Relaxed structures: Ru3Ir2Cu2Al3

One point defect at a time was put into Ru3Ir2Cu2Al3: Ru vacancy (14-fold site); Ir vacancy; Ru-on-Ir antisite. The perfect cell has 30 atoms. Its lattice was held, and the atoms relaxed.

A neutral Ru vacancy (14-fold site) in Ru3Ir2Cu2Al3 (P-1), 30-atom cell, relaxed in r2SCAN (doubtful: the result may have an error that comes from the set-up or the analysis):
29
Lattice="-0.0256 -2.9656 -6.6292 6.6435 2.9656 0.0256 0.0256 -5.9313 6.6292" pbc="T T T"
Ir 0.612 -4.439 -4.653
Cu 5.255 0.124 -4.066
Ru 3.35 -1.471 -3.301
Cu 1.338 -2.965 -2.665
Ir 5.93 -1.467 -1.977
Ir 5.939 1.511 -1.986
Al 3.991 -3 -1.279
Al 3.958 0.012 -1.303
Al 4.006 -5.899 -1.199
Ru 1.946 -4.462 -0.697
Ru 2.001 -1.515 -0.671
Ru 1.984 -7.369 -0.648
Al 6.631 -5.905 0.046
Al 0.011 -2.958 -0.023
Al 6.567 -3.012 -0.001
Ru 4.656 -1.452 0.694
Ru 4.67 1.433 0.73
Al 2.763 -5.881 1.349
Al 2.679 -2.971 1.343
Al 2.655 -0.027 1.36
Ir 0.698 -4.494 1.943
Ir 0.751 -7.373 2
Cu 5.279 -3.051 2.542
Cu 5.322 -0.042 2.703
Ru 3.327 -4.401 3.394
Ru 3.355 -1.533 3.367
Cu 1.389 -5.926 4.015
Cu 1.315 -2.969 3.958
Ir 5.987 -1.537 4.652

A neutral Ru vacancy (14-fold site) in Ru3Ir2Cu2Al3 (P-1), 30-atom cell, relaxed in PBEsol (doubtful: the result may have an error that comes from the set-up or the analysis):
29
Lattice="-0.0302 -2.9626 -6.6033 6.6232 2.9626 0.0301 0.0302 -5.9251 6.6033" pbc="T T T"
Al 2.62 -2.996 -5.233
Ir 0.598 -4.434 -4.624
Cu 5.237 0.143 -4.06
Ru 3.345 -1.465 -3.287
Cu 1.341 -2.961 -2.652
Ir 5.91 -1.456 -1.988
Ir 5.925 1.514 -1.986
Al 3.975 -3.006 -1.276
Al 3.94 0.016 -1.297
Al 3.994 -5.885 -1.178
Ru 1.928 -4.465 -0.691
Ru 1.993 -1.511 -0.664
Ru 1.971 -7.357 -0.631
Al 0.009 -2.956 -0.025
Al 6.525 -3.016 -0.002
Al 6.598 -5.894 0.061
Ru 4.638 -1.449 0.686
Ru 4.656 1.425 0.733
Al 2.68 -2.978 1.339
Al 2.785 -5.854 1.352
Ir 0.694 -4.501 1.939
Ir 0.769 -7.353 2.002
Cu 5.261 -3.059 2.518
Cu 5.305 -0.051 2.692
Ru 3.314 -4.386 3.402
Ru 3.348 -1.546 3.36
Cu 1.306 -2.968 3.945
Cu 1.397 -5.918 4.007
Ir 5.979 -1.549 4.615

A neutral Ir vacancy in Ru3Ir2Cu2Al3 (P-1), 30-atom cell, relaxed in r2SCAN:
29
Lattice="-0.0256 -2.9656 -6.6292 6.6435 2.9656 0.0256 0.0256 -5.9313 6.6292" pbc="T T T"
Ru 4.631 -1.484 -5.905
Al 2.628 -2.936 -5.329
Ir 0.632 -4.41 -4.66
Cu 5.265 -0.022 -3.917
Ru 3.288 -1.485 -3.313
Cu 1.379 -3.022 -2.633
Ir 6.034 1.479 -1.963
Ir 5.964 -4.397 -1.885
Ir 5.987 -1.517 -1.931
Al 4.039 -5.917 -1.273
Al 3.93 -2.976 -1.331
Al 3.993 -0.004 -1.316
Ru 1.971 -4.532 -0.699
Ru 1.958 -1.475 -0.696
Al 6.631 -5.902 0.019
Al 6.627 -0.043 0.073
Al 6.625 -2.944 0.153
Ru 4.557 -1.509 0.716
Ru 4.609 -4.418 0.774
Al 2.524 -3.041 1.312
Al 2.61 -5.903 1.393
Ir 0.68 -7.464 2.028
Cu 5.486 -2.857 2.675
Cu 5.402 -0.065 2.653
Ru 3.38 -1.535 3.24
Ru 3.417 -4.388 3.349
Cu 1.33 -3.044 3.809
Cu 1.357 -5.81 3.871
Ru 2.011 -4.384 5.898

A neutral Ir vacancy in Ru3Ir2Cu2Al3 (P-1), 30-atom cell, relaxed in PBEsol:
29
Lattice="-0.0302 -2.9626 -6.6033 6.6232 2.9626 0.0301 0.0302 -5.9251 6.6033" pbc="T T T"
Ru 4.609 -1.486 -5.873
Al 2.609 -2.934 -5.305
Ir 0.615 -4.4 -4.64
Cu 5.24 -0.025 -3.894
Ru 3.275 -1.492 -3.297
Cu 1.375 -3.032 -2.619
Ir 6.031 1.484 -1.96
Ir 5.955 -4.383 -1.866
Ir 5.973 -1.529 -1.927
Al 4.035 -5.907 -1.264
Al 3.909 -2.983 -1.332
Al 3.983 0.001 -1.322
Ru 1.982 -7.333 -0.724
Ru 1.964 -4.539 -0.699
Ru 1.947 -1.47 -0.706
Al 6.608 -5.891 0.029
Al 6.602 -0.053 0.08
Al 6.607 -2.931 0.183
Ru 4.523 -1.514 0.704
Ru 4.591 -4.404 0.783
Al 2.495 -3.046 1.312
Al 2.595 -5.892 1.405
Ir 0.674 -7.467 2.04
Cu 5.391 -0.081 2.639
Cu 5.49 -2.833 2.666
Ru 3.373 -1.542 3.222
Ru 3.431 -4.363 3.335
Cu 1.366 -5.786 3.848
Cu 1.331 -3.048 3.785

A neutral Ru-on-Ir antisite in Ru3Ir2Cu2Al3 (P-1), 30-atom cell, relaxed in r2SCAN:
30
Lattice="-0.0256 -2.9656 -6.6292 6.6435 2.9656 0.0256 0.0256 -5.9313 6.6292" pbc="T T T"
Al 6.617 -0.003 -6.591
Ru 4.624 -1.49 -5.915
Cu 5.28 -2.977 -3.947
Cu 5.287 0.001 -3.948
Ru 3.308 -1.48 -3.307
Cu 1.336 -2.968 -2.668
Ir 5.974 -4.453 -1.95
Ir 5.973 -1.486 -1.959
Ir 5.976 1.489 -1.96
Al 3.978 -5.934 -1.307
Al 3.984 -2.967 -1.315
Al 3.982 0.005 -1.316
Ru 1.986 -4.44 -0.676
Ru 1.991 -1.489 -0.689
Al 0.001 -5.926 0.002
Al 6.641 -0.002 0.022
Ru 4.651 -4.444 0.716
Ru 4.659 -1.479 0.707
Al 2.663 -5.931 1.323
Al 2.663 -2.962 1.327
Al 2.653 -0.003 1.334
Ir 0.673 -7.395 1.986
Ru 0.671 -4.444 2.015
Ir 0.671 -1.506 1.985
Cu 5.308 -2.956 2.679
Ru 3.329 -4.447 3.309
Ru 3.333 -1.486 3.324
Cu 1.37 -5.924 3.971
Cu 1.369 -2.969 3.979
Ru 2.014 -4.452 5.95

A neutral Ru-on-Ir antisite in Ru3Ir2Cu2Al3 (P-1), 30-atom cell, relaxed in PBEsol:
30
Lattice="-0.0302 -2.9626 -6.6033 6.6232 2.9626 0.0301 0.0302 -5.9251 6.6033" pbc="T T T"
Al 6.592 -0.004 -6.559
Ru 4.602 -1.488 -5.887
Al 2.612 -2.968 -5.265
Cu 5.254 -2.975 -3.929
Cu 5.264 0.002 -3.931
Ru 3.296 -1.478 -3.292
Cu 1.334 -2.964 -2.654
Ir 5.962 -1.486 -1.959
Ir 5.965 1.49 -1.959
Al 3.973 -2.965 -1.314
Al 3.974 0.006 -1.315
Ru 1.982 -4.436 -0.672
Ru 1.987 -1.485 -0.685
Al 0.001 -5.921 0.003
Al 6.62 0 0.025
Ru 4.635 -4.439 0.715
Ru 4.643 -1.478 0.706
Al 2.652 -5.923 1.328
Al 2.653 -2.959 1.33
Ir 0.665 -7.386 1.99
Ru 0.661 -4.438 2.014
Ir 0.662 -1.507 1.99
Cu 5.289 -2.952 2.669
Ru 3.322 -4.441 3.299
Ru 3.324 -1.487 3.315
Cu 1.374 -5.916 3.957
Cu 1.372 -2.969 3.968
Ir 5.993 -1.487 4.654
Al 3.997 -2.966 5.299
Ru 2.015 -4.449 5.93
